Relaxed structures: Zr2GeSiO8

One point defect at a time was put into Zr2GeSiO8: O vacancy (next to 1 Si); Zr vacancy (site 2 of 2). The perfect cell has 24 atoms. Its lattice was held, and the atoms relaxed.

A neutral Zr vacancy (site 2 of 2) in Zr2GeSiO8 (I-4), 24-atom cell, spin-polarized, relaxed in PBEsol (GPAW):
23
Lattice="-2.4039 -2.4039 5.246 2.4039 2.4039 5.246 -4.8078 4.8078 0" pbc="T T T"
Si -0.061 0.05 0.013
O -3.611 3.293 1.62
O -1.586 1.657 1.832
Zr -2.404 0 2.649
O -3.981 1.101 3.516
O -5.635 3.707 3.516
O 0.534 1.225 3.577
O -0.534 3.582 3.577
O -1.523 1.139 4.413
O -3.269 3.442 4.466
Si -2.342 2.354 5.259
Zr -4.71 4.733 5.263
Zr -0.098 4.882 5.263
O -1.546 -1.271 6.118
O -3.262 1.271 6.118
O 1.183 1.642 6.1
O -1.183 3.166 6.1
O -3.601 3.919 6.866
O -0.818 0.747 7.078
Ge -2.404 0 7.465
Ge -2.404 4.808 7.856
O -0.881 1.265 9.659
O -3.943 3.77 9.712
